Cubic Fe12Ni11C6 from first principles

The starting structure is that of Ni23B6 (Fm-3m), with the Ni on one of its sites replaced by Fe, and B replaced by C.

Method
VASP relaxed the atoms and the lattice in PBE, with PBE PAW potentials (C, Fe_pv, Ni_pv), a 520 eV cutoff, Gaussian smearing of 0.1 eV and 5×5×5 k-points along the computed cell's own vectors. The spins are collinear and spin–orbit coupling is left out, so no moment has an orbital part. An atom's moment is the part within a sphere round it, so the atoms' moments needn't add up to the cell's. In a test, such moments on V to Ni lay typically 0.2 to 0.4 μB from measured ordered moments. In a test, a search of spin orders like the one below ended with antiparallel spins for three in four known antiferromagnets, and with parallel ones for seven in eight ferromagnets.

Computing times, on virtual CPUs of a shared Intel Xeon server
Method | k-points | Work | Runs | Total CPU time
PBE (VASP) | 5×5×5 | 1 cell of 29 atoms, relaxed | 4 | 78 h
A total includes any relaxation, mostly from another method's geometry, and further runs for band edges, spin states, other properties or references, whose cells and meshes can differ.

The PBE formation energy is against the pure elements, each relaxed by the same method, and has no fitted corrections. In a test on known compounds, such values lay typically 0.05 eV per atom from measured enthalpies, and over 0.18 in one case of ten.

Structure
The crystal is cubic, Fm-3m (No. 225), with a = 10.388 Å. These and the sites are of the conventional cell, and the computed one has 29 atoms.

Element | Site | Position | Spin moment in PBE (μB)
C | 24e | 0, 0, 0.2679 | −0.09
Fe | 48h | 0, 0.1691, 0.1691 | 1.99
Ni | 32f | 0.1165, 0.1165, 0.3835 | 0.15
Ni | 8c | 1/4, 1/4, 1/4 | 0.84
Ni | 4a | 0, 0, 0 | 0.32

Results
Property | Method and value
Net spin moment of the 29-atom cell | PBE gives 25.89 μB
Formation energy | PBE gives 0.114 eV/atom
Volume | PBE gives 9.66 Å³ per atom

In PBE the state given has parallel spins, and no gap or one of under 0.1 eV. Its spins started with sizes of 3 μB on Fe and 1.5 μB on Ni. The crystal was first relaxed from a start with parallel spins, and two other patterns of signs were then tried at that geometry. The first state is the one given. The nearest other had antiparallel spins that cancel, and lay 39 meV per atom of Fe or Ni above it. An order that wasn't tried may lie lower. The relaxation kept the symmetry of the atoms and their starting spins. Any distortions of under 0.02 Å were then averaged out.

As the formation energy is positive, the crystal is unstable against its elements in this method.